Relaxed structures: Rb2TiCl5

Superlattices of Rb2TiCl5 and K2TiCl5 were built with (100) interfaces. Each has n planes of Rb and then n of K, and n was varied. Indices refer to the conventional cell of the ordered crystal (P4/mmm). Each stands free: its atoms and lattice relaxed, so the two kinds of layer share one in-plane lattice. The two pure crystals are given unstrained, in the same structure.

KRbTiCl5 (Pmmm), 1 + 1 superlattice, spin-polarized, relaxed in PBEsol (GPAW):
{"group": "Pmmm", "cell": {"a": 4.714, "b": 6.937, "c": 7.079}, "sites": [["Cl", "1b", 0.5, 0, 0], ["Cl", "4u", 0, 0.2451, 0.2386], ["K", "1f", 0.5, 0.5, 0], ["Rb", "1d", 0.5, 0, 0.5], ["Ti", "1a", 0, 0, 0]]}

KRbTiCl5 (Pmm2), 2 + 2 superlattice, spin-polarized, unstable to distortion according to a learned potential, relaxed in PBEsol (GPAW):
{"group": "Pmm2", "cell": {"a": 4.714, "b": 7.008, "c": 14.018}, "sites": [["Cl", "1c", 0.5, 0, 0.503], ["Cl", "1c", 0.5, 0, 0.997], ["Cl", "2g", 0, 0.2401, 0.6243], ["Cl", "2g", 0, 0.2415, 0.3814], ["Cl", "2g", 0, 0.2423, 0.8767], ["Cl", "2g", 0, 0.2436, 0.1176], ["K", "1c", 0.5, 0, 0.7504], ["K", "1d", 0.5, 0.5, 0.997], ["Rb", "1c", 0.5, 0, 0.2495], ["Rb", "1d", 0.5, 0.5, 0.5032], ["Ti", "1a", 0, 0, 0.5026], ["Ti", "1a", 0, 0, 0.9973]]}

K2TiCl5 (P4/mmm), spin-polarized, unstable to distortion according to a learned potential, relaxed in PBEsol (GPAW):
{"group": "P4/mmm", "cell": {"a": 6.931, "c": 4.687}, "sites": [["Cl", "1b", 0, 0, 0.5], ["Cl", "4j", 0.2444, 0.2444, 0], ["K", "2e", 0, 0.5, 0.5], ["Ti", "1a", 0, 0, 0]]}
